Crystal record: Tb2NiGa12 (P4/nbm)

The starting structure is that of Pr2PdGa12 (P4/nbm), with Pr replaced by Tb, and Pd replaced by Ni.

Method
VASP relaxed the atoms and the lattice in PBE, with PBE PAW potentials (Ni_pv, Ga_d, Tb_3), a 520 eV cutoff, Gaussian smearing of 0.1 eV and 5×5×2 k-points along the computed cell's own vectors. The spins are collinear and spin–orbit coupling is left out, so no moment has an orbital part. An atom's moment is the part within a sphere round it, so the atoms' moments needn't add up to the cell's.

Computing times, on virtual CPUs of a shared Intel Xeon server
Method | k-points | Work | Runs | Total CPU time
PBE (VASP) | 5×5×2 | 1 cell of 30 atoms, relaxed | 5 | 8.4 h
A total includes any relaxation, mostly from another method's geometry, and further runs for band edges, spin states, other properties or references, whose cells and meshes can differ.

The 4f electrons of Tb are frozen in the core, as in Tb³⁺, so no computed moment includes theirs. By Hund's rules the free ion has 9 μB, from spin and orbit together, and a crystal's field can lower that. The PBE formation energy is against the pure elements, each relaxed by the same method, and has no fitted corrections. In a test on known compounds, such values lay typically 0.05 eV per atom from measured enthalpies, and over 0.18 in one case of ten. It doesn't show whether the crystal is stable against other compounds.

Structure
The crystal is tetragonal (P4/nbm). Its 30-atom cell in POSCAR format:
Tb2NiGa12
1.0
6.0124 0 0
0 6.0124 0
0 0 15.4201
Ni Ga Tb
2 24 4
Direct
0.5 0 0
0 0.5 0
0 0 0.1842
0.5 0.5 0.1842
0.5 0.5 0.8158
0 0 0.8158
0 0 0.3412
0.5 0.5 0.3412
0.5 0.5 0.6588
0 0 0.6588
0.2504 0.7504 0.9152
0.7504 0.7496 0.9152
0.2496 0.2504 0.9152
0.7496 0.2496 0.9152
0.2496 0.7496 0.0848
0.7496 0.7504 0.0848
0.2504 0.2496 0.0848
0.7504 0.2504 0.0848
0.3317 0.8317 0.4285
0.8317 0.6683 0.4285
0.1683 0.3317 0.4285
0.6683 0.1683 0.4285
0.1683 0.6683 0.5715
0.6683 0.8317 0.5715
0.3317 0.1683 0.5715
0.8317 0.3317 0.5715
0.5 0 0.2435
0 0.5 0.2435
0 0.5 0.7565
0.5 0 0.7565

Spin moments in μB, without the 4f electrons of Tb, in the same order of atoms:
PBE: 0.00 0.00 0.00 0.00 0.00 0.00 0.00 0.00 0.00 0.00 0.00 0.00 0.00 0.00 0.00 0.00 0.00 0.00 0.00 0.00 0.00 0.00 0.00 0.00 0.00 0.00 0.00 0.00 0.00 0.00

Results
Net spin moment of the 30-atom cell, without the 4f electrons of Tb: PBE gives 0.00 μB
Formation energy: PBE gives −0.368 eV/atom
Volume: PBE gives 18.58 Å³ per atom

In PBE the state given has no atom with a moment of 0.1 μB or more, and no gap or one of under 0.1 eV. Its spins started with sizes of 1.5 μB on Ni. The crystal was first relaxed from a start with parallel spins, and one other pattern of signs was then tried at that geometry. That ended with much the same moments as the first. An order that wasn't tried may lie lower. The relaxation kept the symmetry of the atoms and their starting spins. Any distortions of under 0.02 Å were then averaged out.